Relaxed structures: CoVO3

In CoVO3, every V atom was replaced by Ti, Nb or Ta. Each began in the structure of CoVO3, and the atoms and the lattice relaxed within its symmetry.

CoVO3 (R-3), spin-polarized, relaxed in r2SCAN:
{"group": "R-3", "cell": {"a": 4.971, "c": 13.73}, "sites": [["Co", "6c", 0, 0, 0.355], ["O", "18f", 0.0153, 0.7004, 0.7538], ["V", "6c", 0, 0, 0.1487]]}

CoVO3 (R-3), spin-polarized, relaxed in PBEsol (doubtful):
{"group": "R-3", "cell": {"a": 4.805, "c": 14.012}, "sites": [["Co", "6c", 0, 0, 0.1553], ["O", "18f", 0.0065, 0.3496, 0.9208], ["V", "6c", 0, 0, 0.3477]]}

CoVO3 (R-3), spin-polarized, relaxed in r2SCAN+rVV10:
{"group": "R-3", "cell": {"a": 4.959, "c": 13.683}, "sites": [["Co", "6c", 0, 0, 0.1451], ["O", "18f", 0.0148, 0.3147, 0.2536], ["V", "6c", 0, 0, 0.3514]]}

CoTiO3 (R-3), spin-polarized, relaxed in r2SCAN+rVV10:
{"group": "R-3", "cell": {"a": 5.041, "c": 13.773}, "sites": [["Co", "6c", 0, 0, 0.1445], ["O", "18f", 0.0171, 0.3142, 0.2533], ["Ti", "6c", 0, 0, 0.3553]]}

CoNbO3 (R-3), spin-polarized, not the ground state, relaxed in r2SCAN:
{"group": "R-3", "cell": {"a": 5.292, "c": 13.606}, "sites": [["Co", "6c", 0, 0, 0.3434], ["Nb", "6c", 0, 0, 0.153], ["O", "18f", 0.0047, 0.6494, 0.42]]}

CoNbO3 (R-3), spin-polarized, not the ground state, relaxed in r2SCAN+rVV10:
{"group": "R-3", "cell": {"a": 5.282, "c": 13.501}, "sites": [["Co", "6c", 0, 0, 0.3439], ["Nb", "6c", 0, 0, 0.1529], ["O", "18f", 0.0047, 0.3541, 0.4195]]}

CoTaO3 (R-3), spin-polarized, relaxed in PBEsol:
{"group": "R-3", "cell": {"a": 5.279, "c": 13.341}, "sites": [["Co", "6c", 0, 0, 0.3456], ["O", "18f", 0.0031, 0.6508, 0.4192], ["Ta", "6c", 0, 0, 0.1572]]}

CoTaO3 (R-3), spin-polarized, relaxed in r2SCAN+rVV10:
{"group": "R-3", "cell": {"a": 5.307, "c": 13.452}, "sites": [["Co", "6c", 0, 0, 0.3465], ["O", "18f", 0.0022, 0.3562, 0.4206], ["Ta", "6c", 0, 0, 0.1574]]}

CoTaO3 (R-3), held on the lattice of CoVO3, spin-polarized, relaxed in r2SCAN:
{"group": "R-3", "cell": {"a": 4.965, "c": 13.793}, "sites": [["Co", "6c", 0, 0, 0.3408], ["O", "18f", 0.0045, 0.3436, 0.4187], ["Ta", "6c", 0, 0, 0.1565]]}

CoTaO3 (R-3), held on the lattice of CoVO3, spin-polarized, relaxed in PBEsol:
{"group": "R-3", "cell": {"a": 4.805, "c": 14.012}, "sites": [["Co", "6c", 0, 0, 0.3389], ["O", "18f", 0.0015, 0.6613, 0.9174], ["Ta", "6c", 0, 0, 0.1569]]}

CoTaO3 (R-3), held on the lattice of CoVO3, spin-polarized, relaxed in r2SCAN+rVV10:
{"group": "R-3", "cell": {"a": 4.959, "c": 13.683}, "sites": [["Co", "6c", 0, 0, 0.3409], ["O", "18f", 0.0042, 0.6616, 0.4183], ["Ta", "6c", 0, 0, 0.1565]]}
